Relaxed structures: TaVCo6

In TaVCo6, every V atom was replaced by Al, Ti, Mo or W. Each began in the structure of TaVCo6, and the atoms and the lattice relaxed within its symmetry.

TaMoCo6 (P-6m2), relaxed in PBEsol (VASP):
{"group": "P-6m2", "cell": {"a": 5.067, "c": 4.058}, "sites": [["Co", "3j", 0.5092, 0.0184, 0], ["Co", "3k", 0.3434, 0.1717, 0.5], ["Mo", "1a", 0, 0, 0], ["Ta", "1d", "1/3", "2/3", 0.5]]}

TaTiCo6 (P-6m2), held on the lattice of TaVCo6, relaxed in r2SCAN (VASP):
{"group": "P-6m2", "cell": {"a": 5.038, "c": 4.052}, "sites": [["Co", "3j", 0.5093, 0.0186, 0], ["Co", "3k", 0.3475, 0.1737, 0.5], ["Ta", "1d", "1/3", "2/3", 0.5], ["Ti", "1a", 0, 0, 0]]}

TaTiCo6 (P-6m2), held on the lattice of TaVCo6, relaxed in PBEsol (VASP):
{"group": "P-6m2", "cell": {"a": 5.02, "c": 4.032}, "sites": [["Co", "3j", 0.5092, 0.0184, 0], ["Co", "3k", 0.3462, 0.1731, 0.5], ["Ta", "1d", "1/3", "2/3", 0.5], ["Ti", "1a", 0, 0, 0]]}
